Trigonal Ag3BS3 from first principles

This crystal was built from Ag3BO3 (R-3c) by replacing O by S.

How was it computed?
We optimised the atoms and lattice with plane-wave PBE in GPAW, keeping the symmetry. We then ran mBJ (VASP) on the result. For comparison we relaxed it with the machine-learned potential SevenNet-0.

Computing times, on virtual CPUs of a shared server
Method | k-points | One run
PBE (GPAW) | 3×3×3 | 5.3 min on 8 CPUs
mBJ (VASP) | 3×3×3 | not given
SevenNet-0 | n/a | under 1 s on 1 CPU
One run is the wall time to compute the 28-atom cell from scratch, at fixed geometry with those k-points, plus any analysis of its bands, orbitals and charges, which differs between methods.

An atom moved by 1.8 Å as the cell relaxed, so its bonds may not be those that it was built with. The formation energy's elemental references include the S8 molecule. A review of the runs doubts the band gap from PBE (GPAW), as a threshold in the analysis may have set a very small gap to zero, or decided whether a gap counts as direct.

Where are the atoms?
data_Ag3BS3
_symmetry_space_group_name_H-M 'R-3c'
_symmetry_Int_Tables_number 167
_cell_length_a 10.545
_cell_length_b 10.545
_cell_length_c 18.246
_cell_angle_alpha 90
_cell_angle_beta 90
_cell_angle_gamma 120
loop_
_atom_site_label
_atom_site_fract_x
_atom_site_fract_y
_atom_site_fract_z
B1 0 0 0.0994
S1 0.1998 0.0985 0.1026
Ag1 0.0315 0.3654 0.1678

B has 3 S at 1.83 Å.

What does the calculation predict?
Band gap (eV): PBE gives 0.00, mBJ gives 1.29
Formation energy (eV/atom): PBE gives −0.161, SevenNet-0 gives −0.192
Volume per atom (Å³): PBE gives 20.92, SevenNet-0 gives 21.31

It has no band gap in PBE.

What is known of its stability?
At 0 K, SevenNet-0 finds a vibration that is very soft or unstable.